Relaxed structures: Ba2CaMoO6

One point defect at a time was put into Ba2CaMoO6: O vacancy (5-fold site); Ba vacancy. The perfect cell has 30 atoms. Its lattice was held, and the atoms relaxed.

A neutral O vacancy (5-fold site) in Ba2CaMoO6 (C2/m), 30-atom cell, spin-polarized, relaxed in PBEsol:
29
Lattice="-3.4247 0 4.8389 6.7581 0 4.8271 5.0914 8.812 -0.0059" pbc="T T T"
Ba 1.645 3.109 1.237
O 4.323 7.215 1.355
O 4.287 4.417 1.474
Mo 3.417 5.851 2.437
Mo 3.464 0.011 2.482
O 7.37 7.48 2.934
O 2.373 1.26 3.488
O 2.485 4.51 3.525
O 2.545 7.264 3.503
O -0.208 3.147 3.638
Ba 5.055 8.772 3.576
O 4.886 0.159 3.666
O 4.855 5.898 3.697
Ba 5.123 3.054 3.761
Ca 6.746 0.003 4.831
Ca 6.789 5.957 4.793
Ca 1.617 2.834 4.869
O 0.1 1.226 5.922
Ba 3.311 5.623 5.979
O 8.72 5.901 5.973
O 3.542 2.743 6.081
O 5.829 4.32 6.108
O 6.15 7.588 6.192
Ba 8.624 8.799 6.187
O 6.065 1.561 6.28
Mo 5.078 2.94 7.29
O 4.12 4.302 8.283
O 4.326 1.54 8.42
Ba 6.839 5.809 8.426

A neutral O vacancy (5-fold site) in Ba2CaMoO6 (C2/m), 30-atom cell, spin-polarized, relaxed in r2SCAN:
29
Lattice="-3.446 0 4.8555 6.8192 0 4.8573 5.1326 8.884 0.0009" pbc="T T T"
Ba 1.653 3.132 1.252
O 4.344 7.278 1.348
O 4.295 4.462 1.442
Mo 3.481 0.004 2.485
Mo 3.454 5.904 2.45
O 7.44 7.546 2.976
O 2.524 4.544 3.548
O 2.438 1.268 3.568
O -0.194 3.146 3.6
O 2.615 7.33 3.556
Ba 5.101 8.847 3.613
O 4.95 0.118 3.651
O 4.907 5.919 3.662
Ba 5.157 3.049 3.772
Ca 6.843 5.993 4.828
Ca 6.793 0.005 4.852
Ca 1.641 2.867 4.893
O 0.117 1.255 5.973
Ba 3.343 5.685 6.01
O 5.862 4.35 6.132
O 8.79 5.963 6.065
O 3.573 2.789 6.168
O 6.182 7.644 6.181
Ba 8.682 8.87 6.206
O 6.089 1.576 6.298
Mo 5.127 2.963 7.338
O 4.202 4.34 8.354
O 4.378 1.572 8.483
Ba 6.916 5.879 8.478

A neutral Ba vacancy in Ba2CaMoO6 (C2/m), 30-atom cell, spin-polarized, relaxed in PBEsol:
29
Lattice="-3.4247 0 4.8389 6.7581 0 4.8271 5.0914 8.812 -0.0059" pbc="T T T"
Ba 1.658 3.052 1.198
O 4.213 7.098 1.255
O 4.183 4.426 1.371
Mo 3.363 5.914 2.402
O 2.439 4.453 3.41
O 2.415 7.156 3.411
O 2.753 1.357 3.548
O 7.844 7.455 3.543
Ba 5.035 2.964 3.607
O -0.331 3.07 3.64
O 4.76 5.742 3.634
O 4.94 0 3.744
Ca 1.603 2.838 4.798
Ca 6.695 5.974 4.793
Ca -3.333 0 4.881
Ba 3.351 0 6.003
O 3.535 3.052 6.001
Ba 3.324 5.76 6.031
O 8.627 5.76 5.995
O -1.458 0 6.094
O 5.88 1.714 6.088
O 5.85 4.386 6.204
O 1.001 1.328 6.361
O 6.093 7.483 6.355
Mo -0.048 0 7.207
Mo 5.03 2.898 7.235
O 4.082 1.656 8.244
O 4.105 4.359 8.243
Ba 6.702 5.848 8.44
